Crystal record: In4AuAs5 (Imm2)

This crystal was derived from In4GaSb5 (Imm2; itself made from GaAl4Sb5 by substitution) by replacing Ga by Au, then replacing Sb by As.

Method
r2SCAN: meta-GGA DFT (our DFT code), gave the structure
HSE06: hybrid DFT (our DFT code), relaxed for itself
PBEsol: plane-wave DFT (our DFT code), relaxed for itself
MACE-MPA-0: machine-learned potential, relaxed for itself

Computing times, on virtual CPUs of a shared AMD EPYC server
Method | k-points | One run
r2SCAN (our DFT code) | 6×6×6 | 2.4 min on 1 CPU
PBEsol (our DFT code) | 6×6×6 | 90 s on 1 CPU
HSE06 (our DFT code) | 6×6×6 | 84 s on 12 CPUs
HSE06 (VASP) | 8×8×8 | not given
MACE-MPA-0 | n/a | under 1 s on 1 CPU
One run is the wall time to compute the 10-atom cell from scratch, at fixed geometry with those k-points, plus any analysis of its bands, orbitals and charges, which differs between methods. HSE06 (VASP) takes its exact exchange from every second k-point along each axis.

HSE06 tends to make a metal's bands too wide and its moments too large, so a GGA is often nearer to measurement. The density of states is a broadened average over interpolated bands, and can be 20% or more from the value at the Fermi level itself.

Properties
Method | Formation energy (eV/atom) | Volume per atom (Å³) | Bulk modulus (GPa) | Density of states within 0.4 eV of E_F (states/eV per atom)
r2SCAN | −0.206 | 27.64 | n/a | 0.40
HSE06 | −0.156 | 27.60 | n/a | 0.30
PBEsol | −0.057 | 27.29 | n/a | 0.40
MACE-MPA-0 | −0.136 | 28.89 | 54 | n/a

It has no band gap in r2SCAN. It has none in HSE06 either.

Stability
At 0 K, r2SCAN finds no imaginary vibration at the zone centre.

Structure
data_In4AuAs5
_symmetry_space_group_name_H-M 'Imm2'
_symmetry_Int_Tables_number 44
_cell_length_a 4.309
_cell_length_b 21.428
_cell_length_c 5.987
_cell_angle_alpha 90
_cell_angle_beta 90
_cell_angle_gamma 90
loop_
_atom_site_label
_atom_site_fract_x
_atom_site_fract_y
_atom_site_fract_z
Au1 0 0 0.9814
In1 0 0.4025 0.9995
In2 0 0.1973 0.0044
As1 0 0.5 0.2761
As2 0 0.0935 0.243
As3 0 0.3003 0.2493